Relaxed structures from a DFT study of interstitial Ta in Y2O3 (Ia-3)

They can include metastable forms and reference structures, such as a clean host or a free molecule. Learned potentials proposed many of the starting structures, and made any amorphous part.

A periodic cell (O48TaY32, charge +4, net moment 1 μB), relaxed in DD-RSH-CAM:
81
Lattice="0 0 -10.6087 0 10.6087 0 10.6087 0 0" pbc="T T T"
Y 2.626 3.039 -10.574
Y 0.055 5.243 -10.599
O 3.771 1.451 -9.503
O 6.802 3.935 -9.512
O 1.487 6.683 -9.53
O 8.629 9.245 -9.5
Ta 6.527 9.389 -9.374
O 6.676 0.791 -9.212
O 9.582 1.477 -9.178
O 1.071 3.818 -9.194
O 9.235 6.332 -9.157
O 6.4 7.285 -9.23
O 4.516 9.227 -9.225
O 3.954 4.3 -9.09
O 1.372 9.525 -9.099
Y 5.279 2.708 -8.257
Y 0.018 7.899 -8.242
Y 3.004 0.027 -7.901
Y 2.289 5.285 -7.921
Y 7.658 5.29 -7.886
Y 8.52 0.156 -7.759
Y 0.066 2.691 -7.562
Y 5.151 7.774 -7.381
O 6.67 9.516 -7.268
O 1.419 1.041 -6.762
O 9.229 4.283 -6.78
O 4.282 1.473 -6.659
O 6.371 3.819 -6.67
O 3.85 6.243 -6.666
O 1.025 6.794 -6.672
O 9.584 9.171 -6.666
O 1.491 3.916 -6.317
O 6.744 6.68 -6.317
O 3.829 9.192 -6.32
O 9.235 1.457 -6.229
Y 2.663 2.313 -5.274
Y 7.98 3.018 -5.272
Y 0.016 5.29 -5.276
Y 8.015 8.257 -5.276
Y 0.064 0.004 -5.237
Y 5.263 0.021 -5.249
Y 5.302 5.251 -5.229
Y 2.616 7.577 -5.226
O 6.812 1.353 -4.286
O 9.121 6.686 -4.268
O 3.827 3.904 -4.207
O 1.488 9.208 -4.222
O 1.086 1.48 -3.89
O 9.585 3.815 -3.902
O 4.266 6.775 -3.874
O 6.391 9.114 -3.921
O 3.958 1.01 -3.785
O 6.707 4.236 -3.804
O 1.391 6.331 -3.801
O 9.232 9.544 -3.806
Y 5.327 2.681 -3.025
Y 0.02 7.936 -3.004
Y 7.645 0.028 -2.694
Y 8.339 5.241 -2.677
Y 2.268 10.588 -2.667
Y 2.993 5.287 -2.63
Y 0.019 2.645 -2.299
Y 5.28 7.916 -2.29
O 9.243 1.025 -1.459
O 1.403 4.221 -1.466
O 6.723 6.335 -1.463
O 3.855 9.516 -1.522
O 6.399 1.537 -1.437
O 9.671 6.681 -1.442
O 4.297 3.799 -1.335
O 1.006 9.103 -1.339
O 1.508 1.35 -0.996
O 9.139 3.888 -1.026
O 3.834 6.673 -1.011
O 6.688 9.239 -0.778
Y 4.952 0.354 -0.341
Y 8.141 7.396 -0.141
Y 0.046 0.044 -0.007
Y 8 2.303 -0.012
Y 5.286 5.262 -0.03
Y 2.598 8.271 -0.013

A periodic cell (O48TaY32, charge +5), relaxed in HSE06:
81
Lattice="0 0 -10.6087 0 10.6087 0 10.6087 0 0" pbc="T T T"
Y 2.618 3.033 -10.595
O 1.487 6.657 -9.559
O 3.772 1.439 -9.528
O 6.802 3.893 -9.537
O 8.607 9.187 -9.484
Ta 6.576 9.317 -9.353
O 6.622 0.684 -9.296
O 4.6 9.257 -9.303
O 9.561 1.45 -9.197
O 1.063 3.788 -9.216
O 9.235 6.305 -9.187
O 6.444 7.284 -9.223
O 3.958 4.3 -9.114
O 1.389 9.503 -9.128
Y 5.259 2.708 -8.268
Y 0.025 7.875 -8.259
Y 3 0.017 -7.928
Y 2.281 5.263 -7.947
Y 7.67 5.258 -7.911
Y 8.529 0.148 -7.761
Y 0.069 2.674 -7.582
Y 5.135 7.718 -7.394
O 6.701 9.45 -7.319
O 1.42 1.015 -6.796
O 9.237 4.263 -6.808
O 4.289 1.452 -6.674
O 6.371 3.797 -6.693
O 3.845 6.199 -6.691
O 1.02 6.774 -6.691
O 9.586 9.154 -6.695
O 3.835 9.163 -6.371
O 1.5 3.89 -6.341
O 6.744 6.658 -6.343
O 9.237 1.437 -6.237
Y 2.658 2.299 -5.294
Y 7.985 3.004 -5.299
Y 5.305 5.229 -5.25
Y 0.024 5.259 -5.298
Y 2.613 7.547 -5.252
Y 8.019 8.224 -5.296
Y 0.072 10.59 -5.262
Y 5.24 10.603 -5.25
O 6.815 1.325 -4.34
O 9.122 6.657 -4.302
O 1.495 9.18 -4.259
O 3.826 3.88 -4.235
O 1.087 1.462 -3.916
O 9.591 3.787 -3.926
O 4.27 6.761 -3.9
O 6.393 9.094 -3.932
O 3.961 0.977 -3.776
O 6.713 4.222 -3.824
O 1.394 6.302 -3.823
O 9.237 9.523 -3.833
Y 5.334 2.666 -3.069
Y 0.022 7.909 -3.038
Y 7.662 0.027 -2.746
Y 8.348 5.218 -2.709
Y 2.986 5.258 -2.663
Y 2.252 10.558 -2.704
Y 0.029 2.628 -2.334
Y 5.271 7.892 -2.321
O 9.257 0.995 -1.488
O 6.403 1.514 -1.474
O 1.406 4.199 -1.495
O 6.733 6.332 -1.481
O 9.694 6.656 -1.471
O 3.846 9.491 -1.548
O 4.309 3.742 -1.36
O 0.983 9.08 -1.362
O 9.132 3.864 -1.052
O 1.546 1.323 -1.014
O 3.835 6.636 -1.032
O 6.629 9.267 -0.718
Y 4.899 0.388 -0.425
Y 8.173 7.361 -0.181
Y 8.004 2.283 -0.052
Y 5.29 5.215 -0.075
Y 2.578 8.23 -0.062
Y 0.072 0.045 -0.032
Y 0.058 5.212 -0.016

A periodic cell (O48TaY32, charge +4, atomic moments summing to 0.8 μB), relaxed in HSE06:
81
Lattice="0 0 -10.6087 0 10.6087 0 10.6087 0 0" pbc="T T T"
O 1.381 6.744 -9.684
O 3.859 1.36 -9.579
O 6.787 3.868 -9.575
O 9.112 9.205 -9.588
O 6.759 0.912 -9.232
O 9.594 1.479 -9.236
O 1.032 3.846 -9.237
O 6.331 6.769 -9.246
O 4.241 9.108 -9.233
O 9.196 6.325 -9.135
O 1.375 9.578 -9.12
O 3.949 4.197 -8.637
Y 5.464 2.446 -8.509
Y 10.548 7.981 -8.342
Y 2.102 5.45 -8.148
Y 7.614 5.312 -7.997
Y 2.946 10.58 -8.012
Y 8.324 10.578 -7.979
Y 10.595 2.586 -7.664
Y 5.33 7.995 -7.648
O 1.374 1.018 -6.752
O 9.245 4.21 -6.806
O 6.654 9.6 -6.816
O 4.214 1.95 -6.659
O 6.101 3.893 -6.66
O 3.951 6.087 -6.701
O 1.035 6.774 -6.728
O 9.543 9.104 -6.71
Ta 4.084 4.069 -6.527
O 9.122 1.364 -6.37
O 1.97 3.934 -6.399
O 6.848 6.742 -6.407
O 3.805 9.229 -6.388
Y 8.009 2.949 -5.281
Y 10.573 5.333 -5.289
Y 2.614 7.6 -5.285
Y 7.982 8.333 -5.325
Y 10.556 10.533 -5.305
Y 5.321 10.561 -5.266
Y 2.462 2.087 -5.147
Y 5.68 5.668 -4.931
O 3.908 3.935 -4.51
O 6.782 1.351 -4.282
O 9.094 6.638 -4.307
O 1.477 9.181 -4.271
O 9.615 3.782 -3.957
O 6.304 9.08 -3.959
O 0.927 1.366 -3.853
O 4.204 6.833 -3.854
O 3.882 1.02 -3.823
O 6.756 4.192 -3.765
O 1.365 6.314 -3.828
O 9.207 9.515 -3.825
Y 5.326 2.601 -2.997
Y 10.587 7.937 -2.993
Y 7.617 10.573 -2.661
Y 2.963 5.315 -2.602
Y 8.346 5.272 -2.63
Y 2.269 10.533 -2.616
Y 10.591 2.618 -2.288
Y 5.286 7.968 -2.264
O 9.219 1.009 -1.499
O 1.378 4.227 -1.489
O 6.652 6.29 -1.517
O 3.901 9.528 -1.493
O 6.341 1.464 -1.416
O 4.224 3.791 -1.365
O 9.529 6.774 -1.404
O 1.023 9.098 -1.392
O 9.117 3.888 -1.069
O 6.787 9.193 -1.082
O 1.492 1.361 -1.019
O 3.795 6.638 -0.995
Y 7.995 2.255 -0.063
Y 10.547 5.293 -0.056
Y 5.306 10.542 -0.065
Y 2.599 2.932 -0.017
Y 5.348 5.308 -0.038
Y 7.951 7.604 -0.024
Y 2.632 8.309 -0.02
Y 10.589 10.575 -0.022

A periodic cell (O48TaY32, charge +3, atomic moments summing to 1.6 μB), relaxed in HSE06:
81
Lattice="0 0 -10.6087 0 10.6087 0 10.6087 0 0" pbc="T T T"
O 3.822 1.39 -9.585
O 6.769 3.931 -9.628
O 1.534 6.675 -9.551
O 8.903 9.19 -9.399
O 4.204 9.116 -9.259
O 9.554 1.515 -9.236
O 1.071 3.808 -9.219
O 6.527 6.99 -9.206
O 1.369 9.611 -9.157
O 6.671 1.1 -9.125
O 3.943 4.292 -9.148
O 9.209 6.509 -8.929
Y 5.262 2.658 -8.327
Y 0.256 7.958 -8.27
Y 2.989 0.04 -7.984
Y 7.658 5.052 -7.982
Ta 7.966 7.95 -7.963
Y 8.274 0.24 -7.944
Y 2.334 5.252 -7.942
Y 5.066 7.942 -7.657
Y 0.062 2.634 -7.6
O 6.723 9.392 -6.998
O 1.38 0.999 -6.778
O 9.262 4.192 -6.801
O 3.954 6.29 -6.769
O 4.253 1.485 -6.708
O 6.378 3.777 -6.691
O 1.119 6.786 -6.668
O 9.405 8.91 -6.721
O 7.028 6.711 -6.528
O 3.789 9.226 -6.376
O 9.163 1.361 -6.299
O 1.5 3.901 -6.343
Y 5.269 0.013 -5.318
Y 2.656 2.29 -5.301
Y 7.988 2.978 -5.266
Y 0.02 5.288 -5.301
Y 5.319 5.251 -5.291
Y 2.675 7.588 -5.259
Y 0.029 10.597 -5.265
Y 7.951 8.266 -5.064
O 6.781 1.365 -4.308
O 3.85 3.915 -4.287
O 1.501 9.206 -4.251
O 9.13 6.658 -4.205
O 1.036 1.458 -3.926
O 9.588 3.809 -3.915
O 4.311 6.766 -3.941
O 6.302 9.148 -3.944
O 3.93 1.02 -3.846
O 6.71 4.239 -3.821
O 1.407 6.33 -3.821
O 9.241 9.541 -3.788
Y 5.305 2.64 -3.015
Y 0.054 7.93 -2.99
Y 2.306 0.003 -2.654
Y 7.602 0.045 -2.67
Y 3.017 5.289 -2.664
Y 8.33 5.247 -2.648
Y 0.018 2.652 -2.303
Y 5.269 7.972 -2.328
O 9.222 1.053 -1.497
O 1.394 4.271 -1.471
O 6.691 6.36 -1.53
O 3.916 9.571 -1.496
O 6.345 1.484 -1.403
O 4.288 3.835 -1.392
O 9.63 6.754 -1.374
O 1.013 9.136 -1.377
O 3.821 6.694 -1.067
O 6.801 9.243 -1.113
O 1.472 1.378 -1.032
O 9.15 3.927 -1.011
Y 7.981 7.635 -0.253
Y 7.945 2.314 -0.052
Y 5.294 5.304 -0.053
Y 2.648 8.313 -0.059
Y 0.004 0.042 -0.026
Y 5.303 0.005 -0.017
Y 2.668 3.002 -0.017
Y 0.055 5.279 -0.001

A periodic cell (O48TaY32, charge +2, atomic moments summing to 2.4 μB), relaxed in HSE06:
81
Lattice="0 0 -10.6087 0 10.6087 0 10.6087 0 0" pbc="T T T"
O 3.825 1.387 -9.582
O 6.775 3.904 -9.612
O 1.529 6.677 -9.559
O 9.066 9.181 -9.428
O 4.228 9.111 -9.254
O 9.563 1.514 -9.237
O 1.059 3.814 -9.226
O 6.5 6.85 -9.194
O 1.403 9.598 -9.153
O 6.677 1.08 -9.124
O 3.939 4.282 -9.139
O 9.197 6.485 -9.063
Y 5.271 2.649 -8.324
Y 0.216 7.963 -8.292
Y 3.001 0.031 -7.978
Y 8.295 0.201 -7.95
Y 7.637 5.091 -7.976
Ta 7.966 7.951 -7.963
Y 2.323 5.26 -7.948
Y 0.052 2.643 -7.603
Y 5.106 7.937 -7.635
O 6.735 9.416 -6.864
O 1.384 1.009 -6.787
O 9.256 4.213 -6.803
O 3.92 6.302 -6.773
O 4.265 1.478 -6.701
O 6.37 3.779 -6.69
O 1.095 6.79 -6.673
O 9.431 9.051 -6.732
O 6.866 6.72 -6.498
O 3.794 9.224 -6.368
O 9.156 1.388 -6.315
O 1.498 3.905 -6.346
Y 2.661 2.288 -5.304
Y 7.981 2.985 -5.274
Y 0.009 5.298 -5.311
Y 5.321 5.279 -5.309
Y 2.664 7.59 -5.268
Y 0.011 10.596 -5.291
Y 5.294 10.604 -5.318
Y 7.953 8.28 -5.104
O 6.79 1.368 -4.296
O 3.842 3.916 -4.283
O 1.493 9.213 -4.263
O 9.126 6.66 -4.225
O 1.039 1.465 -3.929
O 9.585 3.81 -3.918
O 4.299 6.776 -3.937
O 6.319 9.141 -3.917
O 3.932 1.022 -3.84
O 6.704 4.249 -3.827
O 1.402 6.332 -3.822
O 9.24 9.546 -3.792
Y 5.306 2.645 -3.017
Y 0.047 7.936 -2.998
Y 2.305 0.001 -2.658
Y 7.606 0.037 -2.662
Y 3.019 5.291 -2.66
Y 8.326 5.256 -2.656
Y 0.017 2.647 -2.302
Y 5.276 7.966 -2.32
O 9.229 1.042 -1.491
O 1.391 4.269 -1.477
O 6.692 6.355 -1.526
O 3.921 9.569 -1.495
O 6.348 1.483 -1.4
O 4.285 3.828 -1.389
O 9.614 6.761 -1.4
O 1.025 9.127 -1.381
O 3.829 6.688 -1.056
O 6.805 9.24 -1.092
O 1.48 1.376 -1.036
O 9.141 3.924 -1.023
Y 7.979 7.621 -0.213
Y 0.003 0.013 -0.009
Y 7.951 2.307 -0.044
Y 2.663 3.004 -0.015
Y 0.029 5.296 0
Y 5.311 5.305 -0.027
Y 2.659 8.311 -0.05
Y 5.314 10.603 -0.007

A periodic cell (O48TaY32, charge +1, atomic moments summing to 1.5 μB), relaxed in HSE06:
81
Lattice="0 0 -10.6087 0 10.6087 0 10.6087 0 0" pbc="T T T"
Y 5.309 0 -10.607
Y 10.59 0.007 -10.605
Y 0.004 5.307 -10.596
O 3.816 1.394 -9.572
O 6.767 3.913 -9.607
O 1.526 6.678 -9.559
O 9.101 9.192 -9.448
O 9.564 1.524 -9.239
O 1.051 3.817 -9.217
O 6.461 6.833 -9.193
O 4.223 9.121 -9.245
O 6.663 1.081 -9.128
O 3.928 4.282 -9.126
O 9.206 6.47 -9.092
O 1.401 9.605 -9.149
Y 5.28 2.659 -8.314
Y 0.198 7.966 -8.292
Y 2.993 0.033 -7.971
Y 8.284 0.151 -7.956
Y 7.628 5.15 -7.956
Ta 7.956 7.956 -7.953
Y 2.311 5.269 -7.941
Y 0.024 2.644 -7.596
Y 5.107 7.945 -7.62
O 1.376 1.02 -6.787
O 9.248 4.222 -6.784
O 3.903 6.306 -6.764
O 6.705 9.443 -6.819
O 4.252 1.485 -6.695
O 6.349 3.777 -6.671
O 1.081 6.789 -6.667
O 9.454 9.08 -6.718
O 6.81 6.717 -6.463
O 3.777 9.233 -6.354
O 9.146 1.388 -6.305
O 1.489 3.908 -6.34
Y 2.647 2.292 -5.295
Y 7.969 2.987 -5.282
Y 5.32 5.294 -5.308
Y 10.604 5.301 -5.304
Y 2.651 7.591 -5.268
Y 5.299 10.604 -5.316
Y 10.6 10.589 -5.298
Y 7.937 8.278 -5.143
O 6.783 1.376 -4.281
O 3.829 3.919 -4.273
O 1.487 9.214 -4.254
O 9.118 6.661 -4.228
O 1.028 1.47 -3.921
O 9.572 3.811 -3.91
O 4.281 6.786 -3.923
O 6.303 9.15 -3.901
O 3.919 1.029 -3.831
O 6.695 4.253 -3.817
O 1.391 6.34 -3.812
O 9.231 9.559 -3.785
Y 5.294 2.649 -3.01
Y 0.02 7.943 -2.995
Y 2.291 0.009 -2.651
Y 7.596 0.028 -2.656
Y 3.011 5.293 -2.653
Y 8.317 5.275 -2.647
Y 0.009 2.653 -2.293
Y 5.283 7.969 -2.308
O 9.218 1.049 -1.486
O 1.384 4.273 -1.471
O 6.68 6.351 -1.52
O 3.911 9.572 -1.491
O 6.34 1.492 -1.393
O 4.276 3.833 -1.381
O 9.61 6.76 -1.403
O 1.023 9.124 -1.38
O 6.794 9.25 -1.076
O 1.474 1.382 -1.03
O 9.129 3.926 -1.022
O 3.816 6.696 -1.05
Y 7.976 7.633 -0.164
Y 7.945 2.314 -0.021
Y 2.655 3.01 -0.008
Y 5.314 5.324 -0.004
Y 2.653 8.319 -0.035

A periodic cell (O48TaY32, atomic moments summing to 0.6 μB), relaxed in HSE06:
81
Lattice="0 0 -10.6087 0 10.6087 0 10.6087 0 0" pbc="T T T"
Y 5.32 5.33 -10.604
Y 10.604 5.319 -10.583
Y 5.312 10.599 -10.6
Y 10.582 10.604 -10.591
O 3.815 1.393 -9.573
O 6.761 3.898 -9.614
O 1.531 6.67 -9.566
O 9.114 9.206 -9.471
O 9.567 1.532 -9.242
O 1.049 3.815 -9.216
O 6.442 6.797 -9.208
O 4.222 9.128 -9.248
O 6.663 1.081 -9.129
O 3.924 4.275 -9.127
O 9.207 6.439 -9.114
O 1.403 9.613 -9.149
Y 5.282 2.658 -8.316
Y 0.134 7.963 -8.284
Y 2.992 0.022 -7.967
Y 7.627 5.166 -7.964
Ta 7.957 7.956 -7.954
Y 8.286 0.136 -7.948
Y 2.311 5.28 -7.945
Y 0.021 2.644 -7.595
Y 5.17 7.947 -7.628
O 1.379 1.027 -6.785
O 9.249 4.221 -6.783
O 3.901 6.298 -6.763
O 6.705 9.473 -6.798
O 4.254 1.488 -6.696
O 6.345 3.77 -6.67
O 1.081 6.782 -6.664
O 9.472 9.116 -6.704
O 6.798 6.703 -6.44
O 9.151 1.403 -6.298
O 1.489 3.909 -6.339
O 3.772 9.24 -6.346
Y 2.651 2.291 -5.297
Y 7.967 2.992 -5.281
Y 5.329 5.307 -5.321
Y 10.6 5.311 -5.312
Y 2.658 7.594 -5.283
Y 5.308 10.591 -5.329
Y 10.593 10.582 -5.306
Y 7.948 8.285 -5.169
O 6.786 1.379 -4.275
O 3.828 3.919 -4.27
O 1.49 9.215 -4.254
O 9.129 6.663 -4.222
O 1.034 1.476 -3.919
O 9.573 3.814 -3.909
O 4.276 6.785 -3.924
O 6.299 9.15 -3.9
O 3.921 1.033 -3.828
O 6.696 4.254 -3.815
O 1.394 6.339 -3.815
O 9.241 9.566 -3.772
Y 5.297 2.65 -3.011
Y 0.022 7.945 -2.993
Y 2.292 0.006 -2.651
Y 7.596 0.02 -2.658
Y 3.01 5.296 -2.652
Y 8.317 5.282 -2.645
Y 0.006 2.652 -2.291
Y 5.281 7.966 -2.31
O 9.217 1.048 -1.489
O 1.383 4.269 -1.475
O 6.67 6.345 -1.533
O 3.909 9.572 -1.489
O 6.339 1.488 -1.393
O 4.269 3.828 -1.383
O 9.614 6.761 -1.404
O 1.027 9.126 -1.379
O 6.783 9.248 -1.082
O 1.476 1.382 -1.033
O 9.126 3.923 -1.028
O 3.814 6.695 -1.05
Y 7.965 7.626 -0.136
Y 7.946 2.309 -0.022
Y 2.651 3.01 -0.006
Y 2.645 8.317 -0.02

A periodic cell (O48TaY32, charge -1), relaxed in HSE06:
81
Lattice="0 0 -10.6087 0 10.6087 0 10.6087 0 0" pbc="T T T"
Y 5.326 5.323 -10.595
Y 10.594 5.326 -10.587
Y 5.341 10.57 -10.571
Y 10.589 10.594 -10.586
O 3.819 1.39 -9.57
O 6.771 3.895 -9.614
O 1.526 6.663 -9.569
O 9.17 9.195 -9.496
O 9.568 1.525 -9.25
O 1.047 3.808 -9.221
O 9.196 6.417 -9.166
O 6.417 6.742 -9.196
O 4.194 9.129 -9.249
O 6.663 1.108 -9.13
O 3.922 4.267 -9.129
O 1.407 9.614 -9.14
Y 5.288 2.664 -8.315
Y 0.102 7.937 -8.27
Y 2.99 0.024 -7.967
Y 8.271 0.099 -7.974
Ta 7.953 7.958 -7.959
Y 7.641 5.201 -7.938
Y 2.314 5.278 -7.946
Y 0.016 2.637 -7.597
Y 5.203 7.974 -7.642
O 1.381 1.034 -6.783
O 9.25 4.193 -6.782
O 3.898 6.298 -6.772
O 4.256 1.494 -6.691
O 6.344 3.777 -6.662
O 1.111 6.782 -6.663
O 9.494 9.166 -6.716
O 6.716 9.495 -6.743
O 6.745 6.717 -6.417
O 9.141 1.406 -6.298
O 1.484 3.912 -6.342
O 3.778 9.248 -6.344
Y 2.652 2.297 -5.298
Y 7.967 2.989 -5.279
Y 5.325 5.318 -5.327
Y 10.57 5.341 -5.342
Y 2.666 7.596 -5.288
Y 5.317 10.585 -5.323
Y 10.585 10.586 -5.318
Y 7.974 8.27 -5.2
O 6.784 1.381 -4.268
O 3.821 3.92 -4.264
O 1.495 9.22 -4.256
O 9.13 6.662 -4.194
O 1.04 1.481 -3.921
O 9.57 3.819 -3.913
O 4.269 6.783 -3.922
O 6.298 9.141 -3.896
O 3.92 1.04 -3.82
O 6.691 4.256 -3.809
O 1.391 6.342 -3.82
O 9.25 9.568 -3.776
Y 5.298 2.651 -3.005
Y 0.024 7.945 -2.99
Y 2.298 0.005 -2.652
Y 7.597 0.014 -2.665
Y 3.005 5.297 -2.652
Y 8.315 5.287 -2.638
Y 0.006 2.651 -2.298
Y 5.279 7.966 -2.313
O 9.222 1.046 -1.494
O 1.382 4.263 -1.482
O 6.663 6.343 -1.526
O 3.913 9.568 -1.484
O 6.342 1.483 -1.39
O 4.262 3.82 -1.383
O 9.613 6.771 -1.406
O 1.035 9.127 -1.381
O 6.782 9.248 -1.108
O 1.483 1.382 -1.04
O 9.129 3.921 -1.035
O 3.808 6.69 -1.047
Y 7.938 7.641 -0.1
Y 7.945 2.313 -0.025
Y 2.651 3.005 -0.005
Y 2.638 8.315 -0.015

A periodic cell (O48TaY32, charge +5), relaxed in DD-RSH-CAM:
81
Lattice="0 0 -10.6087 0 10.6087 0 10.6087 0 0" pbc="T T T"
Y 2.604 3.019 -10.599
O 3.761 1.405 -9.553
O 1.469 6.658 -9.591
O 6.794 3.899 -9.514
O 8.629 9.162 -9.445
O 6.669 0.644 -9.27
Ta 6.61 9.291 -9.313
O 9.6 1.413 -9.22
O 1.033 3.785 -9.236
O 9.23 6.29 -9.217
O 6.474 7.275 -9.194
O 4.647 9.252 -9.248
O 1.395 9.467 -9.153
O 3.936 4.292 -9.082
Y 5.244 2.706 -8.263
Y 0.018 7.874 -8.275
Y 2.26 5.275 -7.951
Y 3.006 0.006 -7.919
Y 7.647 5.27 -7.908
Y 8.562 0.146 -7.769
Y 0.063 2.684 -7.593
Y 5.134 7.745 -7.363
O 6.729 9.431 -7.287
O 1.409 1.018 -6.833
O 9.227 4.293 -6.827
O 4.295 1.418 -6.677
O 6.335 3.782 -6.69
O 3.801 6.252 -6.69
O 0.994 6.769 -6.694
O 9.617 9.184 -6.696
O 9.235 1.456 -6.267
O 1.5 3.904 -6.335
O 6.702 6.667 -6.311
O 3.87 9.19 -6.318
Y 2.659 2.302 -5.301
Y 7.974 3.011 -5.312
Y 5.275 5.226 -5.26
Y 0.014 5.268 -5.298
Y 8.017 8.246 -5.306
Y 0.081 10.605 -5.279
Y 5.247 0.009 -5.223
Y 2.602 7.551 -5.246
O 6.836 1.354 -4.312
O 9.1 6.672 -4.317
O 1.514 9.207 -4.278
O 3.798 3.891 -4.232
O 1.118 1.448 -3.923
O 9.587 3.774 -3.934
O 6.692 4.236 -3.85
O 4.273 6.736 -3.901
O 6.428 9.09 -3.914
O 9.24 9.562 -3.873
O 3.964 0.994 -3.761
O 1.381 6.313 -3.812
Y 5.333 2.684 -3.053
Y 0.008 7.928 -3.059
Y 7.677 0.043 -2.753
Y 8.329 5.223 -2.726
Y 2.978 5.257 -2.662
Y 2.274 10.56 -2.707
Y 0.025 2.621 -2.351
Y 5.278 7.865 -2.321
O 3.886 9.475 -1.556
O 9.254 0.999 -1.492
O 1.39 4.169 -1.521
O 6.707 6.3 -1.456
O 9.648 6.671 -1.52
O 6.413 1.535 -1.442
O 4.299 3.748 -1.36
O 0.997 9.062 -1.382
O 9.117 3.883 -1.055
O 1.544 1.331 -1.015
O 3.85 6.646 -1.017
O 6.655 9.237 -0.671
Y 4.939 0.353 -0.402
Y 8.157 7.339 -0.184
Y 5.272 5.201 -0.069
Y 2.57 8.223 -0.076
Y 0.09 0.042 -0.047
Y 8.021 2.291 -0.045
Y 0.045 5.215 -0.044

A periodic cell (O48TaY32, charge +4, atomic moments summing to 0.9 μB), relaxed in DD-RSH-CAM:
81
Lattice="0 0 -10.6087 0 10.6087 0 10.6087 0 0" pbc="T T T"
O 3.902 1.368 -9.604
O 6.773 3.892 -9.61
O 1.379 6.758 -9.647
O 9.099 9.217 -9.591
O 6.793 0.957 -9.229
O 9.614 1.479 -9.229
O 1.005 3.882 -9.232
O 6.315 6.739 -9.247
O 4.268 9.098 -9.235
O 9.202 6.329 -9.137
O 1.379 9.601 -9.1
O 3.921 4.165 -8.642
Y 5.467 2.467 -8.527
Y 10.546 7.986 -8.336
Y 2.083 5.445 -8.133
Y 7.612 5.308 -8.014
Y 2.962 10.59 -8.014
Y 8.337 10.586 -7.971
Y 5.34 7.992 -7.652
Y 10.6 2.582 -7.649
O 9.231 4.172 -6.814
O 6.669 9.6 -6.838
O 1.379 0.999 -6.71
O 4.194 1.961 -6.684
O 6.087 3.92 -6.682
O 3.929 6.081 -6.689
O 1 6.737 -6.71
O 9.57 9.098 -6.691
Ta 4.072 4.062 -6.537
O 1.966 3.914 -6.42
O 6.859 6.721 -6.414
O 3.8 9.226 -6.423
O 9.126 1.363 -6.338
Y 8.007 2.945 -5.271
Y 10.551 5.332 -5.282
Y 2.598 7.601 -5.293
Y 7.994 8.323 -5.331
Y 5.33 10.544 -5.266
Y 10.564 10.536 -5.279
Y 2.476 2.074 -5.145
Y 5.658 5.648 -4.951
O 3.923 3.925 -4.522
O 6.764 1.355 -4.295
O 9.074 6.638 -4.303
O 1.482 9.195 -4.268
O 6.307 9.068 -3.96
O 9.606 3.763 -3.941
O 1.363 6.308 -3.853
O 4.195 6.853 -3.882
O 3.902 0.996 -3.837
O 0.965 1.372 -3.825
O 6.728 4.18 -3.751
O 9.217 9.482 -3.809
Y 5.322 2.583 -2.994
Y 10.588 7.928 -2.986
Y 7.624 10.574 -2.667
Y 2.956 5.33 -2.606
Y 8.335 5.262 -2.619
Y 2.278 10.534 -2.603
Y 10.601 2.628 -2.277
Y 5.277 7.985 -2.275
O 9.23 1.011 -1.515
O 1.376 4.252 -1.493
O 6.651 6.301 -1.538
O 3.916 9.544 -1.479
O 6.339 1.443 -1.408
O 4.196 3.788 -1.378
O 9.507 6.767 -1.397
O 1.019 9.082 -1.379
O 6.807 9.202 -1.107
O 1.511 1.37 -0.997
O 9.117 3.905 -1.046
O 3.772 6.658 -1.005
Y 8.004 2.258 -0.066
Y 5.35 5.318 -0.065
Y 5.333 10.543 -0.055
Y 2.601 2.951 -0.008
Y 10.548 5.309 -0.049
Y 7.947 7.607 -0.025
Y 2.637 8.315 -0.007
Y 10.592 10.578 -0.019

A periodic cell (O48TaY32, charge +3, atomic moments summing to 1.7 μB), relaxed in DD-RSH-CAM:
81
Lattice="0 0 -10.6087 0 10.6087 0 10.6087 0 0" pbc="T T T"
Y 0.07 5.268 -10.606
O 3.836 1.381 -9.599
O 6.748 3.943 -9.622
O 1.543 6.68 -9.562
O 8.867 9.21 -9.405
O 9.567 1.536 -9.234
O 1.1 3.79 -9.213
O 3.934 4.304 -9.18
O 6.512 7.04 -9.215
O 4.164 9.1 -9.247
O 1.364 9.614 -9.184
O 6.683 1.139 -9.117
O 9.215 6.509 -8.889
Y 5.258 2.668 -8.334
Y 0.259 7.953 -8.273
Y 2.982 0.042 -7.988
Y 8.275 0.253 -7.956
Y 7.655 5.051 -7.969
Ta 7.96 7.958 -7.96
Y 2.344 5.256 -7.942
Y 5.055 7.95 -7.652
Y 0.074 2.631 -7.593
O 6.703 9.406 -7.042
O 1.387 0.997 -6.754
O 9.25 4.158 -6.82
O 4.256 1.499 -6.709
O 6.381 3.764 -6.688
O 3.951 6.294 -6.742
O 1.145 6.793 -6.68
O 9.407 8.866 -6.704
O 7.052 6.7 -6.512
O 3.769 9.229 -6.377
O 9.191 1.358 -6.3
O 1.516 3.919 -6.322
Y 5.258 0.02 -5.323
Y 2.659 2.283 -5.301
Y 7.99 2.967 -5.268
Y 5.321 5.238 -5.281
Y 0.018 5.288 -5.302
Y 2.677 7.579 -5.254
Y 0.034 10.593 -5.251
Y 7.958 8.259 -5.054
O 6.764 1.373 -4.308
O 3.879 3.908 -4.293
O 1.515 9.205 -4.251
O 9.125 6.666 -4.167
O 3.921 1.011 -3.878
O 1.022 1.427 -3.918
O 9.601 3.796 -3.925
O 4.31 6.735 -3.929
O 6.3 9.169 -3.949
O 6.712 4.227 -3.811
O 1.39 6.314 -3.824
O 9.236 9.534 -3.77
Y 5.305 2.639 -3.019
Y 0.052 7.924 -2.979
Y 2.301 0.002 -2.658
Y 7.595 0.05 -2.674
Y 3.021 5.287 -2.667
Y 8.338 5.236 -2.64
Y 0.02 2.649 -2.297
Y 5.27 7.972 -2.337
O 9.217 1.056 -1.509
O 1.395 4.281 -1.457
O 6.689 6.348 -1.543
O 3.927 9.589 -1.507
O 6.325 1.483 -1.387
O 4.295 3.854 -1.396
O 9.623 6.723 -1.365
O 1.003 9.158 -1.385
O 3.812 6.7 -1.082
O 6.819 9.232 -1.147
O 1.459 1.383 -1.022
O 9.182 3.918 -1.002
Y 7.972 7.633 -0.255
Y 5.284 5.308 -0.067
Y 2.64 8.322 -0.069
Y 5.307 0 -0.015
Y 0.004 0.056 -0.035
Y 7.943 2.325 -0.049
Y 2.674 3.005 -0.02
